Tetragonal CeAgCuPb2 from first principles

CeAgCuPb2 was derived from CeAgCuSb2 (P4/nmm; itself made from CeCu2Sb2 by substitution) by replacing Sb by Pb.

We optimised the atoms and lattice with plane-wave PBEsol in VASP, keeping the symmetry. For comparison we relaxed it with the machine-learned potential SevenNet-l3i5.

Computing times, on virtual CPUs of a shared server
Method | k-points | One run
PBEsol (VASP) | 7×7×3 | 2.3 min on 16 CPUs
SevenNet-l3i5 | n/a | under 1 s on 1 CPU
One run is the wall time to compute the 10-atom cell from scratch, at fixed geometry with those k-points, plus any analysis of its bands, orbitals and charges, which differs between methods.

The density of states is a broadened average over interpolated bands, and can be 20% or more from the value at the Fermi level itself. The spins were started parallel, and another order may lie lower.

The crystal is tetragonal (P4/nmm). Its primitive cell in JSON:
{"lattice_angstrom": [[4.6087, 0.0, 0.0], [0.0, 4.6087, 0.0], [0.0, 0.0, 10.9167]], "species": ["Cu", "Cu", "Ag", "Ag", "Pb", "Pb", "Pb", "Pb", "Ce", "Ce"], "fractional": [[0.5, 0.0, 0.3765], [0.0, 0.5, 0.6235], [0.0, 0.0, 0.0], [0.5, 0.5, 0.0], [0.5, 0.0, 0.1467], [0.0, 0.5, 0.8533], [0.0, 0.0, 0.5], [0.5, 0.5, 0.5], [0.5, 0.0, 0.75], [0.0, 0.5, 0.25]]}

Property | Method and value
Formation energy (eV/atom) | PBEsol gives −0.111, SevenNet-l3i5 gives −0.136
Spin moment per atom (μB) | PBEsol gives 0.18
Volume per atom (Å³) | PBEsol gives 23.19, SevenNet-l3i5 gives 24.73
Density of states at E_F (states/eV per atom) | PBEsol gives 1.75

It has no band gap in PBEsol, and the states at the Fermi level are mainly Ce f. In GPAW, PBEsol gives a density of states at E_F of 1.96 states/eV per atom. Local-orbital PBE in the program CP2K has no result, as it didn't converge within the allowed steps.

At 0 K, SevenNet-l3i5 finds a vibration that is very soft or unstable.